Relaxed structures: Mg3PdIn

The outermost plane of In on both faces of a (001) film of Mg3PdIn was replaced by Al, Sn or Tl. The film has 10 atoms in its cell. They relaxed, at the in-plane lattice that an earlier step gave it.

A (001) film of Mg3PdIn, about 9 Å thick (on the ordered crystal's own axes), relaxed in PBEsol (VASP):
10
Lattice="5.5907 -0.0083 0 -1.8356 4.1501 0 0 0 19.9914" pbc="T T F"
Mg 2.47 3.574 6.593
In -0.292 2.352 6.653
Mg 0.76 0.336 8.781
Mg 3.47 1.535 8.829
Pd 1.216 3.019 8.933
Pd 2.144 0.948 11.058
Mg -0.109 2.433 11.162
Mg 2.601 3.631 11.211
In 3.652 1.615 13.338
Mg 0.89 0.394 13.399

A (001) film of Mg3PdIn, about 9 Å thick (on the ordered crystal's own axes), relaxed in OFR2 (VASP):
10
Lattice="5.5907 -0.0083 0 -1.8356 4.1501 0 0 0 19.9914" pbc="T T F"
Mg 2.492 3.583 6.628
In -0.273 2.36 6.683
Mg 0.759 0.336 8.797
Mg 3.474 1.537 8.841
Pd 1.223 3.022 8.937
Pd 2.137 0.945 11.055
Mg -0.114 2.431 11.15
Mg 2.601 3.632 11.195
In 3.634 1.607 13.308
Mg 0.868 0.384 13.364

A (001) film of Mg3PdIn, about 9 Å thick (on the ordered crystal's own axes), relaxed in TM (VASP):
10
Lattice="5.5907 -0.0083 0 -1.8356 4.1501 0 0 0 19.9914" pbc="T T F"
Mg 2.487 3.581 6.609
In -0.26 2.366 6.653
Mg 0.745 0.329 8.783
Mg 3.487 1.542 8.819
Pd 1.22 3.021 8.955
Pd 2.14 0.946 11.037
Mg -0.127 2.425 11.172
Mg 2.616 3.638 11.208
In 3.62 1.601 13.338
Mg 0.873 0.386 13.383

A (001) film of Mg3PdIn, about 9 Å thick (on the ordered crystal's own axes), with Al for the outermost In, relaxed in PBEsol (VASP):
10
Lattice="5.5907 -0.0083 0 -1.8356 4.1501 0 0 0 19.8057" pbc="T T F"
Mg 2.575 3.62 6.57
Al -0.198 2.393 6.831
Mg 0.759 0.336 8.711
Mg 3.468 1.534 8.725
Pd 1.197 3.01 8.815
Pd 2.164 0.957 10.991
Mg -0.107 2.434 11.081
Mg 2.601 3.632 11.094
Al 3.559 1.574 12.975
Mg 0.785 0.347 13.236

A (001) film of Mg3PdIn, about 9 Å thick (on the ordered crystal's own axes), with Al for the outermost In, relaxed in TM (VASP):
10
Lattice="5.5907 -0.0083 0 -1.8356 4.1501 0 0 0 19.8057" pbc="T T F"
Mg 2.565 3.615 6.585
Al -0.196 2.394 6.829
Mg 0.747 0.33 8.701
Mg 3.487 1.542 8.72
Pd 1.195 3.009 8.842
Pd 2.166 0.958 10.963
Mg -0.127 2.425 11.085
Mg 2.613 3.637 11.105
Al 3.557 1.573 12.976
Mg 0.796 0.352 13.22

A (001) film of Mg3PdIn, about 9 Å thick (on the ordered crystal's own axes), with Sn for the outermost In, relaxed in PBEsol (VASP):
10
Lattice="5.5907 -0.0083 0 -1.8356 4.1501 0 0 0 19.8057" pbc="T T F"
Mg 2.505 3.589 6.523
Sn -0.256 2.368 6.566
Mg 0.753 0.333 8.684
Mg 3.472 1.536 8.72
Pd 1.21 3.016 8.84
Pd 2.151 0.951 10.966
Mg -0.111 2.432 11.085
Mg 2.607 3.634 11.122
Sn 3.617 1.6 13.24
Mg 0.855 0.378 13.282

A (001) film of Mg3PdIn, about 9 Å thick (on the ordered crystal's own axes), with Sn for the outermost In, relaxed in TM (VASP):
10
Lattice="5.5907 -0.0083 0 -1.8356 4.1501 0 0 0 19.8057" pbc="T T F"
Mg 2.515 3.594 6.539
Sn -0.236 2.377 6.558
Mg 0.742 0.328 8.683
Mg 3.492 1.545 8.714
Pd 1.208 3.015 8.856
Pd 2.152 0.952 10.95
Mg -0.132 2.423 11.091
Mg 2.618 3.639 11.123
Sn 3.597 1.591 13.247
Mg 0.845 0.374 13.267

A (001) film of Mg3PdIn, about 9 Å thick (on the ordered crystal's own axes), with Tl for the outermost In, relaxed in PBEsol (VASP):
10
Lattice="5.5907 -0.0083 0 -1.8356 4.1501 0 0 0 19.8057" pbc="T T F"
Tl -0.376 2.315 6.417
Mg 2.374 3.531 6.511
Mg 0.774 0.342 8.642
Mg 3.487 1.542 8.744
Pd 1.221 3.021 8.869
Pd 2.14 0.946 10.937
Mg -0.127 2.425 11.061
Mg 2.586 3.625 11.163
Mg 0.986 0.436 13.294
Tl 3.736 1.653 13.388

A (001) film of Mg3PdIn, about 9 Å thick (on the ordered crystal's own axes), with Tl for the outermost In, relaxed in TM (VASP):
10
Lattice="5.5907 -0.0083 0 -1.8356 4.1501 0 0 0 19.8057" pbc="T T F"
Tl -0.339 2.331 6.402
Mg 2.398 3.542 6.53
Mg 0.759 0.336 8.655
Mg 3.504 1.55 8.736
Pd 1.216 3.019 8.88
Pd 2.145 0.949 10.926
Mg -0.144 2.417 11.07
Mg 2.602 3.632 11.151
Mg 0.962 0.426 13.276
Tl 3.699 1.636 13.404
